Relaxed structures: Ta2Al

Biaxial strain was applied to Ta2Al in the (001) plane. Positive strain is tensile. The atoms and the rest of the lattice relaxed, so that the only stress is the imposed one.

Ta2Al (P42/mnm), -2.4% biaxial strain in the (001) plane, relaxed in r2SCAN (VASP):
{"group": "P4_2/mnm", "cell": {"a": 9.667, "c": 5.281}, "sites": [["Al", "2a", 0, 0, 0], ["Al", "8i", 0.0668, 0.7378, 0], ["Ta", "4f", 0.1023, 0.8977, 0.5], ["Ta", "8i", 0.0368, 0.6305, 0.5], ["Ta", "8j", 0.1811, 0.1811, 0.2512]]}

Ta2Al (P42/mnm), -2.4% biaxial strain in the (001) plane, relaxed in PBEsol (VASP):
{"group": "P4_2/mnm", "cell": {"a": 9.615, "c": 5.251}, "sites": [["Al", "2a", 0, 0, 0], ["Al", "8i", 0.0667, 0.7374, 0], ["Ta", "4f", 0.1026, 0.8974, 0.5], ["Ta", "8i", 0.0366, 0.6305, 0.5], ["Ta", "8j", 0.1813, 0.1813, 0.2513]]}

Ta2Al (P42/mnm), -1.2% biaxial strain in the (001) plane, relaxed in r2SCAN (VASP):
{"group": "P4_2/mnm", "cell": {"a": 9.786, "c": 5.238}, "sites": [["Al", "2a", 0, 0, 0], ["Al", "8i", 0.0666, 0.7377, 0], ["Ta", "4f", 0.1021, 0.8979, 0.5], ["Ta", "8i", 0.0363, 0.6299, 0.5], ["Ta", "8j", 0.1813, 0.1813, 0.2514]]}

Ta2Al (P42/mnm), -1.2% biaxial strain in the (001) plane, relaxed in PBEsol (VASP):
{"group": "P4_2/mnm", "cell": {"a": 9.734, "c": 5.208}, "sites": [["Al", "2a", 0, 0, 0], ["Al", "8i", 0.0666, 0.7373, 0], ["Ta", "4f", 0.1025, 0.8975, 0.5], ["Ta", "8i", 0.0363, 0.6298, 0.5], ["Ta", "8j", 0.1814, 0.1814, 0.2516]]}

Ta2Al (P42/mnm), +1.2% biaxial strain in the (001) plane, relaxed in r2SCAN (VASP):
{"group": "P4_2/mnm", "cell": {"a": 10.024, "c": 5.154}, "sites": [["Al", "2a", 0, 0, 0], ["Al", "8i", 0.0661, 0.7377, 0], ["Ta", "4f", 0.1018, 0.8982, 0.5], ["Ta", "8i", 0.035, 0.6286, 0.5], ["Ta", "8j", 0.1818, 0.1818, 0.2519]]}

Ta2Al (P42/mnm), +1.2% biaxial strain in the (001) plane, relaxed in PBEsol (VASP):
{"group": "P4_2/mnm", "cell": {"a": 9.97, "c": 5.127}, "sites": [["Al", "2a", 0, 0, 0], ["Al", "8i", 0.0661, 0.7374, 0], ["Ta", "4f", 0.1023, 0.8977, 0.5], ["Ta", "8i", 0.035, 0.6286, 0.5], ["Ta", "8j", 0.1819, 0.1819, 0.252]]}

Ta2Al (P42/mnm), +2.4% biaxial strain in the (001) plane, relaxed in r2SCAN (VASP):
{"group": "P4_2/mnm", "cell": {"a": 10.143, "c": 5.116}, "sites": [["Al", "2a", 0, 0, 0], ["Al", "8i", 0.0658, 0.7378, 0], ["Ta", "4f", 0.1017, 0.8983, 0.5], ["Ta", "8i", 0.0343, 0.6279, 0.5], ["Ta", "8j", 0.1821, 0.1821, 0.2521]]}

Ta2Al (P42/mnm), +2.4% biaxial strain in the (001) plane, relaxed in PBEsol (VASP):
{"group": "P4_2/mnm", "cell": {"a": 10.088, "c": 5.09}, "sites": [["Al", "2a", 0, 0, 0], ["Al", "8i", 0.0658, 0.7375, 0], ["Ta", "4f", 0.1022, 0.8978, 0.5], ["Ta", "8i", 0.0342, 0.6279, 0.5], ["Ta", "8j", 0.1823, 0.1823, 0.2522]]}

Ta2Al (P42/mnm), +2.4% biaxial strain in the (001) plane, other dimensions held, relaxed in r2SCAN (VASP):
{"group": "P4_2/mnm", "cell": {"a": 10.143, "c": 5.195}, "sites": [["Al", "2a", 0, 0, 0], ["Al", "8i", 0.0659, 0.7371, 0], ["Ta", "4f", 0.1016, 0.8984, 0.5], ["Ta", "8i", 0.0348, 0.6284, 0.5], ["Ta", "8j", 0.1818, 0.1818, 0.252]]}

Ta2Al (P42/mnm), +2.4% biaxial strain in the (001) plane, other dimensions held, relaxed in PBEsol (VASP):
{"group": "P4_2/mnm", "cell": {"a": 10.088, "c": 5.166}, "sites": [["Al", "2a", 0, 0, 0], ["Al", "8i", 0.0659, 0.7367, 0], ["Ta", "4f", 0.1021, 0.8979, 0.5], ["Ta", "8i", 0.0347, 0.6284, 0.5], ["Ta", "8j", 0.1819, 0.1819, 0.2522]]}
